Relaxed structures: Ta8Pt

Films of Ta8Pt with (001) faces were cut to different thicknesses. Each has the bulk's composition, and bare surfaces. Indices refer to the conventional cell of the ordered crystal (Fmmm). On the cubic axes of the simpler crystal in which Ta and Pt aren't told apart, (001) is of the type {110}. The in-plane lattice was held at the bulk's, and all atoms relaxed.

Ta8Pt (Fmmm), relaxed in r2SCAN+SOC:
{"group": "Fmmm", "cell": {"a": 4.661, "b": 9.904, "c": 13.697}, "sites": [["Pt", "4a", 0, 0, 0], ["Ta", "8h", 0, 0.1654, 0.5], ["Ta", "8i", 0, 0, 0.3339], ["Ta", "16m", 0, 0.166, 0.1666]]}

The (001) surface of Ta8Pt (Fmmm), 6.8 Å film, relaxed in r2SCAN:
9
Lattice="4.6676 0 0 -2.3338 4.9496 0 0 0 17.5485" pbc="T T F"
Ta 0 0 6.519
Ta 2.334 1.669 6.566
Ta 0 3.28 6.566
Pt 2.334 0 8.774
Ta 0 1.584 8.774
Ta 2.334 3.365 8.774
Ta 0 0 11.029
Ta 2.334 1.669 10.982
Ta 0 3.28 10.982

The (001) surface of Ta8Pt (Fmmm), 6.8 Å film, relaxed in PBEsol:
9
Lattice="4.6282 0 0 -2.3141 4.9104 0 0 0 17.5485" pbc="T T F"
Ta 0 0 6.536
Ta 2.314 1.655 6.565
Ta 0 3.255 6.565
Pt 2.314 0 8.774
Ta 0 1.582 8.774
Ta 2.314 3.328 8.774
Ta 0 0 11.013
Ta 2.314 1.655 10.984
Ta 0 3.255 10.984

The (001) surface of Ta8Pt (Fmmm), 13.6 Å film, relaxed in r2SCAN:
18
Lattice="4.6676 0 0 -2.3338 4.9496 0 0 0 24.3729" pbc="T T F"
Ta 0 0 6.507
Ta 2.334 1.655 6.567
Ta 0 3.294 6.567
Ta 0 1.61 8.738
Ta 2.334 3.34 8.738
Pt 2.334 0 8.776
Ta 0 0 11.039
Ta 2.334 1.655 11.051
Ta 0 3.295 11.051
Ta 2.334 0 13.334
Ta 0 1.655 13.322
Ta 2.334 3.295 13.322
Pt 0 0 15.597
Ta 2.334 1.61 15.635
Ta 0 3.34 15.635
Ta 0 1.655 17.806
Ta 2.334 3.294 17.806
Ta 2.334 0 17.866

The (001) surface of Ta8Pt (Fmmm), 13.6 Å film, relaxed in PBEsol:
18
Lattice="4.6282 0 0 -2.3141 4.9104 0 0 0 24.3729" pbc="T T F"
Ta 0 0 6.531
Ta 2.314 1.638 6.577
Ta 0 3.273 6.577
Ta 0 1.6 8.748
Ta 2.314 3.31 8.748
Pt 2.314 0 8.793
Ta 0 0 11.038
Ta 2.314 1.641 11.052
Ta 0 3.269 11.052
Ta 2.314 0 13.335
Ta 0 1.641 13.321
Ta 2.314 3.269 13.321
Pt 0 0 15.58
Ta 2.314 1.6 15.625
Ta 0 3.31 15.625
Ta 2.314 0 17.842
Ta 0 1.638 17.796
Ta 2.314 3.273 17.796

The (001) surface of Ta8Pt (Fmmm), 20.5 Å film, relaxed in r2SCAN:
27
Lattice="4.6676 0 0 -2.3338 4.9496 0 0 0 31.1973" pbc="T T F"
Ta 0 0 6.494
Ta 2.334 1.657 6.558
Ta 0 3.293 6.558
Ta 0 1.612 8.729
Ta 2.334 3.338 8.729
Pt 2.334 0 8.761
Ta 0 0 11.027
Ta 2.334 1.652 11.041
Ta 0 3.297 11.041
Ta 2.334 0 13.32
Ta 0 1.647 13.316
Ta 2.334 3.303 13.316
Pt 0 0 15.599
Ta 2.334 1.631 15.599
Ta 0 3.319 15.599
Ta 2.334 0 17.877
Ta 0 1.647 17.881
Ta 2.334 3.303 17.881
Ta 0 0 20.17
Ta 2.334 1.652 20.156
Ta 0 3.297 20.156
Pt 2.334 0 22.437
Ta 0 1.612 22.469
Ta 2.334 3.338 22.469
Ta 2.334 1.657 24.639
Ta 0 3.293 24.639
Ta 0 0 24.703

The (001) surface of Ta8Pt (Fmmm), 20.5 Å film, relaxed in PBEsol:
27
Lattice="4.6282 0 0 -2.3141 4.9104 0 0 0 31.1973" pbc="T T F"
Ta 0 0 6.53
Ta 2.314 1.641 6.578
Ta 0 3.27 6.578
Ta 0 1.603 8.749
Ta 2.314 3.307 8.749
Pt 2.314 0 8.789
Ta 0 0 11.037
Ta 2.314 1.64 11.052
Ta 0 3.271 11.052
Ta 2.314 0 13.332
Ta 0 1.634 13.325
Ta 2.314 3.276 13.325
Pt 0 0 15.599
Ta 2.314 1.621 15.599
Ta 0 3.289 15.599
Ta 2.314 0 17.865
Ta 0 1.634 17.872
Ta 2.314 3.276 17.872
Ta 2.314 1.64 20.146
Ta 0 3.271 20.146
Ta 0 0 20.16
Pt 2.314 0 22.408
Ta 0 1.603 22.448
Ta 2.314 3.307 22.448
Ta 2.314 1.641 24.62
Ta 0 3.27 24.62
Ta 0 0 24.667

The (001) surface of Ta8Pt (Fmmm), 20.5 Å film, relaxed in r2SCAN+SOC:
27
Lattice="4.6616 0 0 -2.3308 4.9514 0 0 0 31.1973" pbc="T T F"
Ta 0 0 6.491
Ta 2.331 1.656 6.558
Ta 0 3.296 6.558
Ta 0 1.612 8.73
Ta 2.331 3.34 8.73
Pt 2.331 0 8.76
Ta 0 0 11.027
Ta 2.331 1.651 11.039
Ta 0 3.3 11.039
Ta 2.331 0 13.319
Ta 0 1.646 13.316
Ta 2.331 3.306 13.316
Pt 0 0 15.599
Ta 2.331 1.631 15.599
Ta 0 3.321 15.599
Ta 2.331 0 17.878
Ta 0 1.646 17.881
Ta 2.331 3.306 17.881
Ta 0 0 20.17
Ta 2.331 1.651 20.158
Ta 0 3.3 20.158
Pt 2.331 0 22.437
Ta 0 1.612 22.468
Ta 2.331 3.34 22.468
Ta 2.331 1.656 24.639
Ta 0 3.296 24.639
Ta 0 0 24.706
